Computed properties of ScIrAl2 (Cmcm)

The starting structure is a calculated one from the Alexandria database (agm002195455).

How was it computed?
r2SCAN: meta-GGA DFT (our DFT code), gave the structure
HSE06: hybrid DFT (our DFT code), at the r2SCAN geometry
PBEsol: plane-wave DFT (our DFT code), relaxed for itself
SevenNet-0: machine-learned potential, relaxed for itself

Computing times, on virtual CPUs of a shared AMD EPYC server
Method | k-points | One run
r2SCAN (our DFT code) | 9×9×5 | 55 s on 1 CPU
r2SCAN (VASP) | 9×9×5 | not given
PBEsol (our DFT code) | 9×9×5 | 36 s on 1 CPU
r2SCAN-L (VASP) | 9×9×5 | not given
r2SCAN+SOC (our DFT code) | 9×9×5 | 82 s on 2 CPUs
TM (VASP) | 9×9×5 | not given
HSE06 (our DFT code) | 9×9×5 | 94 s on 6 CPUs
SevenNet-0 | n/a | under 1 s on 1 CPU
One run is the wall time to compute the 8-atom cell from scratch, at fixed geometry with those k-points, plus any analysis of its bands, orbitals and charges, which differs between methods.

HSE06 tends to make a metal's bands too wide and its moments too large, so a GGA is often nearer to measurement. The density of states is a broadened average over interpolated bands, and can be 20% or more from the value at the Fermi level itself.

Where are the atoms?
Orthorhombic, Cmcm (No. 63), with a = 4.109 Å, b = 9.556 Å, c = 7.019 Å
Al 8f (0, 0.647, 0.053)
Sc 4c (0, 0.070, 3/4)
Ir 4c (0, 0.213, 1/4)

What does the calculation predict?
Formation energy (eV/atom): r2SCAN gives −0.917, PBEsol gives −0.819, SevenNet-0 gives −0.879
Volume per atom (Å³): r2SCAN gives 17.23, PBEsol gives 16.99, SevenNet-0 gives 17.19
Bulk modulus (GPa): PBEsol gives 124, SevenNet-0 gives 108
Density of states at E_F (states/eV per atom): r2SCAN gives 0.53, HSE06 gives 0.44, PBEsol gives 0.57
Shear modulus (GPa): PBEsol gives 49, SevenNet-0 gives 21
Debye temperature from elasticity (K): PBEsol gives 341, SevenNet-0 gives 227
Highest phonon at Γ (cm⁻¹): PBEsol gives 361, SevenNet-0 gives 341

It has no band gap in r2SCAN. It has none in HSE06 either.

What is known of its stability?
At 0 K, PBEsol finds no imaginary vibration at the zone centre, though SevenNet-0 finds it unstable, with imaginary vibration in a supercell of 64 atoms (down to 44i cm⁻¹).